Relaxed structures: Cs2AuI

In Cs2AuI, every Cs atom was replaced by Li, K or Rb. Each began in the structure of Cs2AuI, and the atoms and the lattice relaxed within its symmetry.

Cs2AuI (Fm-3m), relaxed in PBEsol (VASP):
{"group": "Fm-3m", "cell": {"a": 8.738}, "sites": [["Au", "4a", 0, 0, 0], ["Cs", "8c", 0.25, 0.25, 0.25], ["I", "4b", 0, 0, 0.5]]}

Cs2AuI (Fm-3m), relaxed in r2SCAN (VASP):
{"group": "Fm-3m", "cell": {"a": 8.949}, "sites": [["Au", "4a", 0, 0, 0], ["Cs", "8c", 0.25, 0.25, 0.25], ["I", "4b", 0, 0, 0.5]]}

Cs2AuI (Fm-3m), relaxed in rSCAN (VASP):
{"group": "Fm-3m", "cell": {"a": 8.945}, "sites": [["Au", "4a", 0, 0, 0], ["Cs", "8c", 0.25, 0.25, 0.25], ["I", "4b", 0, 0, 0.5]]}

Cs2AuI (Fm-3m), relaxed in SCAN+rVV10 (VASP):
{"group": "Fm-3m", "cell": {"a": 8.816}, "sites": [["Au", "4a", 0, 0, 0], ["Cs", "8c", 0.25, 0.25, 0.25], ["I", "4b", 0, 0, 0.5]]}

Li2AuI (Fm-3m), unstable to distortion according to a learned potential, relaxed in PBEsol (VASP):
{"group": "Fm-3m", "cell": {"a": 6.921}, "sites": [["Au", "4a", 0, 0, 0], ["I", "4b", 0, 0, 0.5], ["Li", "8c", 0.25, 0.25, 0.25]]}

Li2AuI (Fm-3m), unstable to distortion according to a learned potential, relaxed in r2SCAN (VASP):
{"group": "Fm-3m", "cell": {"a": 7.062}, "sites": [["Au", "4a", 0, 0, 0], ["I", "4b", 0, 0, 0.5], ["Li", "8c", 0.25, 0.25, 0.25]]}

Li2AuI (Fm-3m), unstable to distortion according to a learned potential, relaxed in rSCAN (VASP):
{"group": "Fm-3m", "cell": {"a": 7.087}, "sites": [["Au", "4a", 0, 0, 0], ["I", "4b", 0, 0, 0.5], ["Li", "8c", 0.25, 0.25, 0.25]]}

Li2AuI (Fm-3m), unstable to distortion according to a learned potential, relaxed in SCAN+rVV10 (VASP):
{"group": "Fm-3m", "cell": {"a": 6.983}, "sites": [["Au", "4a", 0, 0, 0], ["I", "4b", 0, 0, 0.5], ["Li", "8c", 0.25, 0.25, 0.25]]}

K2AuI (Fm-3m), relaxed in PBEsol (VASP):
{"group": "Fm-3m", "cell": {"a": 8.136}, "sites": [["Au", "4a", 0, 0, 0], ["I", "4b", 0, 0, 0.5], ["K", "8c", 0.25, 0.25, 0.25]]}

K2AuI (Fm-3m), relaxed in r2SCAN (VASP):
{"group": "Fm-3m", "cell": {"a": 8.256}, "sites": [["Au", "4a", 0, 0, 0], ["I", "4b", 0, 0, 0.5], ["K", "8c", 0.25, 0.25, 0.25]]}

K2AuI (Fm-3m), relaxed in rSCAN (VASP):
{"group": "Fm-3m", "cell": {"a": 8.255}, "sites": [["Au", "4a", 0, 0, 0], ["I", "4b", 0, 0, 0.5], ["K", "8c", 0.25, 0.25, 0.25]]}

K2AuI (Fm-3m), relaxed in SCAN+rVV10 (VASP):
{"group": "Fm-3m", "cell": {"a": 8.144}, "sites": [["Au", "4a", 0, 0, 0], ["I", "4b", 0, 0, 0.5], ["K", "8c", 0.25, 0.25, 0.25]]}

Rb2AuI (Fm-3m), relaxed in PBEsol (VASP):
{"group": "Fm-3m", "cell": {"a": 8.424}, "sites": [["Au", "4a", 0, 0, 0], ["I", "4b", 0, 0, 0.5], ["Rb", "8c", 0.25, 0.25, 0.25]]}

Rb2AuI (Fm-3m), relaxed in r2SCAN (VASP):
{"group": "Fm-3m", "cell": {"a": 8.574}, "sites": [["Au", "4a", 0, 0, 0], ["I", "4b", 0, 0, 0.5], ["Rb", "8c", 0.25, 0.25, 0.25]]}

Rb2AuI (Fm-3m), relaxed in rSCAN (VASP):
{"group": "Fm-3m", "cell": {"a": 8.572}, "sites": [["Au", "4a", 0, 0, 0], ["I", "4b", 0, 0, 0.5], ["Rb", "8c", 0.25, 0.25, 0.25]]}

Rb2AuI (Fm-3m), relaxed in SCAN+rVV10 (VASP):
{"group": "Fm-3m", "cell": {"a": 8.452}, "sites": [["Au", "4a", 0, 0, 0], ["I", "4b", 0, 0, 0.5], ["Rb", "8c", 0.25, 0.25, 0.25]]}

Rb2AuI (Fm-3m), held on the lattice of Cs2AuI, relaxed in HSE06 (VASP):
{"group": "Fm-3m", "cell": {"a": 9.051}, "sites": [["Au", "4a", 0, 0, 0], ["I", "4b", 0, 0, 0.5], ["Rb", "8c", 0.25, 0.25, 0.25]]}

Rb2AuI (Fm-3m), held on the lattice of Cs2AuI, relaxed in PBEsol (VASP):
{"group": "Fm-3m", "cell": {"a": 8.739}, "sites": [["Au", "4a", 0, 0, 0], ["I", "4b", 0, 0, 0.5], ["Rb", "8c", 0.25, 0.25, 0.25]]}

Rb2AuI (Fm-3m), held on the lattice of Cs2AuI, relaxed in r2SCAN (VASP):
{"group": "Fm-3m", "cell": {"a": 8.948}, "sites": [["Au", "4a", 0, 0, 0], ["I", "4b", 0, 0, 0.5], ["Rb", "8c", 0.25, 0.25, 0.25]]}

Rb2AuI (Fm-3m), held on the lattice of Cs2AuI, relaxed in rSCAN (VASP):
{"group": "Fm-3m", "cell": {"a": 8.946}, "sites": [["Au", "4a", 0, 0, 0], ["I", "4b", 0, 0, 0.5], ["Rb", "8c", 0.25, 0.25, 0.25]]}

Rb2AuI (Fm-3m), held on the lattice of Cs2AuI, relaxed in SCAN+rVV10 (VASP):
{"group": "Fm-3m", "cell": {"a": 8.817}, "sites": [["Au", "4a", 0, 0, 0], ["I", "4b", 0, 0, 0.5], ["Rb", "8c", 0.25, 0.25, 0.25]]}
